Orthorhombic Hf3Ru2N5 from first principles

This crystal was modelled from Hf3Ti2N5 (Immm; itself made from HfN by substitution) by replacing Ti by Ru.

Method
Structure relaxed by PBE in the program Quantum ESPRESSO. Relaxed separately: the machine-learned potential SevenNet-l3i5.

Computing times, on virtual CPUs of a shared server
Method | k-points | One run
PBE (Quantum ESPRESSO) | 10×10×10 | 2 min on 16 CPUs
MS2 (VASP) | 10×10×10 | not given
SevenNet-l3i5 | n/a | 1 s on 1 CPU
One run is the wall time to compute the 10-atom cell from scratch, at fixed geometry with those k-points, plus any analysis of its bands, orbitals and charges, which differs between methods.

A machine-learned potential finds that this structure, once disturbed, distorts and gains at least 14 meV per atom. The density of states is a broadened average over interpolated bands, and can be 20% or more from the value at the Fermi level itself.

Structure
The crystal is orthorhombic (Immm). Its primitive cell in extended XYZ format, in Å:
10
Lattice="-3.1981 0 0 0 4.4302 0 1.599 -2.2151 -7.8567" pbc="T T T"
N 0 2.215 -4.643
N -1.599 0 -6.327
N -1.599 0 0
N 0 2.215 -1.53
N -1.599 0 -3.213
Ru -1.599 2.215 -6.059
Ru 0 0 -1.798
Hf 0 0 -4.809
Hf -1.599 2.215 0
Hf -1.599 2.215 -3.048

Properties
Property | PBE | SevenNet-l3i5
Formation energy (eV/atom) | −0.897 | −0.912
Volume per atom (Å³) | 11.13 | 11.26
Density of states at E_F (states/eV per atom) | 0.24 | n/a

It has no band gap in PBE, and the states at the Fermi level are mainly Ru d.

Stability
At 0 K, SevenNet-l3i5 finds it unstable, with imaginary vibration at the zone centre (down to 265i cm⁻¹).